Relaxed structures: MoCrAl

Films of MoCrAl with (110) faces were cut to different thicknesses. Each has the bulk's composition, and bare surfaces. The in-plane lattice was held at the bulk's, and all atoms relaxed.

MoCrAl (I4mm), relaxed in PBE (VASP) (doubtful):
{"group": "I4mm", "cell": {"a": 3.098, "c": 8.861}, "sites": [["Al", "2a", 0, 0, 0.0042], ["Cr", "2a", 0, 0, 0.6781], ["Mo", "2a", 0, 0, 0.3177]]}

The (110) surface of MoCrAl (I4mm), 4.4 Å film, relaxed in PBE (VASP) (doubtful):
6
Lattice="4.9427 0 0 -1.9419 3.9275 0 0 0 15.1907" pbc="T T F"
Al 3.944 1.95 6.366
Mo 1.473 0.728 6.597
Cr 1.556 3.213 6.652
Cr 2.527 1.249 8.539
Mo 0.502 2.692 8.594
Al 2.973 3.914 8.824

The (110) surface of MoCrAl (I4mm), 6.6 Å film, relaxed in PBE (VASP) (doubtful):
9
Lattice="4.9427 0 0 -1.9419 3.9275 0 0 0 17.3814" pbc="T T F"
Al 3.94 1.948 6.343
Mo 1.471 0.727 6.562
Cr 1.585 3.227 6.626
Cr 2.533 1.252 8.691
Mo 0.46 2.671 8.691
Al 2.963 3.909 8.691
Mo 1.471 0.727 10.819
Cr 1.585 3.227 10.755
Al 3.94 1.948 11.038

The (110) surface of MoCrAl (I4mm), 8.8 Å film, relaxed in PBE (VASP) (doubtful):
12
Lattice="4.9427 0 0 -1.9419 3.9275 0 0 0 19.5721" pbc="T T F"
Al 3.945 1.95 6.345
Mo 1.482 0.733 6.556
Cr 1.593 3.232 6.645
Cr 2.538 1.255 8.627
Mo 0.455 2.669 8.654
Al 2.961 3.908 8.719
Mo 1.426 0.705 10.918
Al 3.932 1.944 10.853
Cr 1.567 3.219 10.945
Cr 2.564 1.268 12.927
Mo 0.511 2.697 13.016
Al 2.974 3.914 13.227

The (110) surface of MoCrAl (I4mm), 11.0 Å film, relaxed in PBE (VASP) (doubtful):
15
Lattice="4.9427 0 0 -1.9419 3.9275 0 0 0 21.7628" pbc="T T F"
Al 3.947 1.952 6.338
Mo 1.487 0.735 6.552
Cr 1.596 3.233 6.643
Cr 2.541 1.256 8.64
Mo 0.456 2.669 8.663
Al 2.963 3.909 8.712
Mo 1.438 0.711 10.881
Al 3.931 1.944 10.881
Cr 1.572 3.221 10.881
Cr 2.541 1.256 13.123
Mo 0.456 2.669 13.1
Al 2.963 3.909 13.051
Cr 1.596 3.233 15.12
Mo 1.487 0.735 15.211
Al 3.947 1.952 15.425
